Relaxed structures: TiNb2Mo3

In TiNb2Mo3, every Ti atom was replaced by Al, Hf or Ta. Each began in the structure of TiNb2Mo3, and the atoms and the lattice relaxed within its symmetry.

TiNb2Mo3 (Cmmm), relaxed in mBEEF (VASP):
{"group": "Cmmm", "cell": {"a": 4.488, "b": 13.474, "c": 3.18}, "sites": [["Mo", "2c", 0, 0.5, 0.5], ["Mo", "4j", 0, 0.1673, 0.5], ["Nb", "4i", 0, 0.3351, 0], ["Ti", "2a", 0, 0, 0]]}

TiNb2Mo3 (Cmmm), relaxed in r2SCAN+SOC (our DFT code):
{"group": "Cmmm", "cell": {"a": 4.52, "b": 13.568, "c": 3.201}, "sites": [["Mo", "2c", 0, 0.5, 0.5], ["Mo", "4j", 0, 0.167, 0.5], ["Nb", "4i", 0, 0.3353, 0], ["Ti", "2a", 0, 0, 0]]}

TiNb2Mo3 (Cmmm), relaxed in HSE06 (our DFT code):
{"group": "Cmmm", "cell": {"a": 4.43, "b": 13.707, "c": 3.191}, "sites": [["Mo", "2c", 0, 0.5, 0.5], ["Mo", "4j", 0, 0.1676, 0.5], ["Nb", "4i", 0, 0.3356, 0], ["Ti", "2a", 0, 0, 0]]}

TiNb2Mo3 (Cmmm), relaxed in LDA (SIESTA):
{"group": "Cmmm", "cell": {"a": 4.467, "b": 13.389, "c": 3.163}, "sites": [["Mo", "2c", 0, 0.5, 0.5], ["Mo", "4j", 0, 0.1664, 0.5], ["Nb", "4i", 0, 0.3351, 0], ["Ti", "2a", 0, 0, 0]]}

AlNb2Mo3 (Cmmm), relaxed in PBEsol (our DFT code):
{"group": "Cmmm", "cell": {"a": 4.388, "b": 13.317, "c": 3.263}, "sites": [["Al", "2a", 0, 0, 0], ["Mo", "2c", 0, 0.5, 0.5], ["Mo", "4j", 0, 0.1683, 0.5], ["Nb", "4i", 0, 0.3388, 0]]}

AlNb2Mo3 (Cmmm), relaxed in r2SCAN+SOC (our DFT code):
{"group": "Cmmm", "cell": {"a": 4.416, "b": 13.401, "c": 3.291}, "sites": [["Al", "2a", 0, 0, 0], ["Mo", "2c", 0, 0.5, 0.5], ["Mo", "4j", 0, 0.1677, 0.5], ["Nb", "4i", 0, 0.3391, 0]]}

AlNb2Mo3 (Cmmm), relaxed in HSE06 (our DFT code):
{"group": "Cmmm", "cell": {"a": 4.393, "b": 13.359, "c": 3.28}, "sites": [["Al", "2a", 0, 0, 0], ["Mo", "2c", 0, 0.5, 0.5], ["Mo", "4j", 0, 0.1677, 0.5], ["Nb", "4i", 0, 0.3394, 0]]}

AlNb2Mo3 (Cmmm), relaxed in LDA (SIESTA):
{"group": "Cmmm", "cell": {"a": 4.365, "b": 13.263, "c": 3.246}, "sites": [["Al", "2a", 0, 0, 0], ["Mo", "2c", 0, 0.5, 0.5], ["Mo", "4j", 0, 0.1682, 0.5], ["Nb", "4i", 0, 0.3388, 0]]}

HfNb2Mo3 (Cmmm), relaxed in r2SCAN (our DFT code):
{"group": "Cmmm", "cell": {"a": 4.631, "b": 13.701, "c": 3.238}, "sites": [["Hf", "2a", 0, 0, 0], ["Mo", "2c", 0, 0.5, 0.5], ["Mo", "4j", 0, 0.1719, 0.5], ["Nb", "4i", 0, 0.3336, 0]]}

HfNb2Mo3 (Cmmm), relaxed in PBEsol (our DFT code):
{"group": "Cmmm", "cell": {"a": 4.575, "b": 13.63, "c": 3.215}, "sites": [["Hf", "2a", 0, 0, 0], ["Mo", "2c", 0, 0.5, 0.5], ["Mo", "4j", 0, 0.1712, 0.5], ["Nb", "4i", 0, 0.3335, 0]]}

HfNb2Mo3 (Cmmm), relaxed in r2SCAN+SOC (our DFT code):
{"group": "Cmmm", "cell": {"a": 4.622, "b": 13.732, "c": 3.236}, "sites": [["Hf", "2a", 0, 0, 0], ["Mo", "2c", 0, 0.5, 0.5], ["Mo", "4j", 0, 0.1718, 0.5], ["Nb", "4i", 0, 0.3337, 0]]}

HfNb2Mo3 (Cmmm), relaxed in HSE06 (our DFT code):
{"group": "Cmmm", "cell": {"a": 4.565, "b": 13.814, "c": 3.225}, "sites": [["Hf", "2a", 0, 0, 0], ["Mo", "2c", 0, 0.5, 0.5], ["Mo", "4j", 0, 0.1725, 0.5], ["Nb", "4i", 0, 0.3338, 0]]}

HfNb2Mo3 (Cmmm), relaxed in LDA (SIESTA):
{"group": "Cmmm", "cell": {"a": 4.543, "b": 13.567, "c": 3.199}, "sites": [["Hf", "2a", 0, 0, 0], ["Mo", "2c", 0, 0.5, 0.5], ["Mo", "4j", 0, 0.1705, 0.5], ["Nb", "4i", 0, 0.3336, 0]]}

TaNb2Mo3 (Cmmm), relaxed in mBEEF (VASP):
{"group": "Cmmm", "cell": {"a": 4.519, "b": 13.543, "c": 3.19}, "sites": [["Mo", "2c", 0, 0.5, 0.5], ["Mo", "4j", 0, 0.1667, 0.5], ["Nb", "4i", 0, 0.3339, 0], ["Ta", "2a", 0, 0, 0]]}

TaNb2Mo3 (Cmmm), relaxed in r2SCAN+SOC (our DFT code):
{"group": "Cmmm", "cell": {"a": 4.551, "b": 13.655, "c": 3.215}, "sites": [["Mo", "2c", 0, 0.5, 0.5], ["Mo", "4j", 0, 0.1669, 0.5], ["Nb", "4i", 0, 0.334, 0], ["Ta", "2a", 0, 0, 0]]}

TaNb2Mo3 (Cmmm), relaxed in HSE06 (our DFT code):
{"group": "Cmmm", "cell": {"a": 4.537, "b": 13.572, "c": 3.208}, "sites": [["Mo", "2c", 0, 0.5, 0.5], ["Mo", "4j", 0, 0.1672, 0.5], ["Nb", "4i", 0, 0.3338, 0], ["Ta", "2a", 0, 0, 0]]}

TaNb2Mo3 (Cmmm), relaxed in LDA (SIESTA):
{"group": "Cmmm", "cell": {"a": 4.497, "b": 13.492, "c": 3.178}, "sites": [["Mo", "2c", 0, 0.5, 0.5], ["Mo", "4j", 0, 0.1667, 0.5], ["Nb", "4i", 0, 0.3338, 0], ["Ta", "2a", 0, 0, 0]]}

HfNb2Mo3 (Cmmm), held on the lattice of TiNb2Mo3, relaxed in r2SCAN (our DFT code):
{"group": "Cmmm", "cell": {"a": 4.523, "b": 13.546, "c": 3.203}, "sites": [["Hf", "2a", 0, 0, 0], ["Mo", "2c", 0, 0.5, 0.5], ["Mo", "4j", 0, 0.1709, 0.5], ["Nb", "4i", 0, 0.3337, 0]]}

HfNb2Mo3 (Cmmm), held on the lattice of TiNb2Mo3, relaxed in PBEsol (our DFT code):
{"group": "Cmmm", "cell": {"a": 4.487, "b": 13.441, "c": 3.177}, "sites": [["Hf", "2a", 0, 0, 0], ["Mo", "2c", 0, 0.5, 0.5], ["Mo", "4j", 0, 0.1705, 0.5], ["Nb", "4i", 0, 0.3335, 0]]}

HfNb2Mo3 (Cmmm), held on the lattice of TiNb2Mo3, relaxed in r2SCAN+SOC (our DFT code):
{"group": "Cmmm", "cell": {"a": 4.521, "b": 13.567, "c": 3.201}, "sites": [["Hf", "2a", 0, 0, 0], ["Mo", "2c", 0, 0.5, 0.5], ["Mo", "4j", 0, 0.1709, 0.5], ["Nb", "4i", 0, 0.3338, 0]]}

HfNb2Mo3 (Cmmm), held on the lattice of TiNb2Mo3, relaxed in HSE06 (our DFT code):
{"group": "Cmmm", "cell": {"a": 4.429, "b": 13.711, "c": 3.19}, "sites": [["Hf", "2a", 0, 0, 0], ["Mo", "2c", 0, 0.5, 0.5], ["Mo", "4j", 0, 0.1713, 0.5], ["Nb", "4i", 0, 0.3337, 0]]}

HfNb2Mo3 (Cmmm), held on the lattice of TiNb2Mo3, relaxed in LDA (SIESTA):
{"group": "Cmmm", "cell": {"a": 4.468, "b": 13.387, "c": 3.163}, "sites": [["Hf", "2a", 0, 0, 0], ["Mo", "2c", 0, 0.5, 0.5], ["Mo", "4j", 0, 0.1699, 0.5], ["Nb", "4i", 0, 0.3336, 0]]}
